Relaxed structures: CdS

In CdS, every Cd atom was replaced by Zn or Hg. Each began in the structure of CdS, and the atoms and the lattice relaxed within its symmetry.

ZnS (F-43m), relaxed in r2SCAN (GPAW):
{"group": "F-43m", "cell": {"a": 5.378}, "sites": [["S", "4c", 0.25, 0.25, 0.25], ["Zn", "4a", 0, 0, 0]]}

HgS (F-43m), held on the lattice of CdS, relaxed in r2SCAN (GPAW):
{"group": "F-43m", "cell": {"a": 5.872}, "sites": [["Hg", "4a", 0, 0, 0], ["S", "4c", 0.25, 0.25, 0.25]]}
